Pt3AuZn4 (P4/mmm)

The starting structure is a calculated one from the Alexandria database (agm005918781).

Method
Our DFT code relaxed the cell in r2SCAN, with our DFT code's soft PAW datasets, plane waves to 500 eV, Gaussian smearing of 0.1 eV. A copy was also relaxed with PBEsol (our DFT code) and the machine-learned potential SevenNet-l3i5.

Computing times, on virtual CPUs of a shared AMD EPYC server
Method | k-points | One run
r2SCAN (our DFT code) | 14×14×3 | 57 s on 1 CPU
r2SCAN (VASP) | 14×14×3 | not given
PBEsol (our DFT code) | 14×14×3 | 32 s on 1 CPU
r2SCAN+SOC (our DFT code) | 14×14×3 | 85 s on 2 CPUs
HSE06 (our DFT code) | 13×13×3 | 44 s on 8 CPUs
HISS (our DFT code) | 13×13×3 | 40 s on 8 CPUs
SevenNet-l3i5 | n/a | under 1 s on 1 CPU
One run is the wall time to compute the 8-atom cell from scratch, at fixed geometry with those k-points, plus any analysis of its bands, orbitals and charges, which differs between methods.

The density of states is a broadened average over interpolated bands, and can be 20% or more from the value at the Fermi level itself.

Structure
The crystal is tetragonal (P4/mmm). Its primitive cell in JSON:
{"lattice_angstrom": [[2.87, 0.0, 0.0], [0.0, 2.87, 0.0], [0.0, 0.0, 14.1176]], "species": ["Zn", "Zn", "Zn", "Zn", "Pt", "Pt", "Pt", "Au"], "fractional": [[0.5, 0.5, 0.1216], [0.5, 0.5, 0.8784], [0.5, 0.5, 0.3644], [0.5, 0.5, 0.6356], [0.0, 0.0, 0.0], [0.0, 0.0, 0.2449], [0.0, 0.0, 0.7551], [0.0, 0.0, 0.5]]}

Properties
Formation energy (eV/atom): r2SCAN gives −0.523, PBEsol gives −0.479, SevenNet-l3i5 gives −0.482
Volume per atom (Å³): r2SCAN gives 14.54, PBEsol gives 14.31, SevenNet-l3i5 gives 15.10
Bulk modulus (GPa): PBEsol gives 182, SevenNet-l3i5 gives 162
Density of states at E_F (states/eV per atom): r2SCAN gives 0.23, PBEsol gives 0.25
Shear modulus (GPa): PBEsol gives 57, SevenNet-l3i5 gives 29
Debye temperature from elasticity (K): PBEsol gives 267, SevenNet-l3i5 gives 193
Highest phonon at Γ (cm⁻¹): PBEsol gives 217, SevenNet-l3i5 gives 206

It has no band gap in r2SCAN. It has none in HSE06 or HISS either.

Stability
At 0 K, PBEsol finds no imaginary vibration at the zone centre.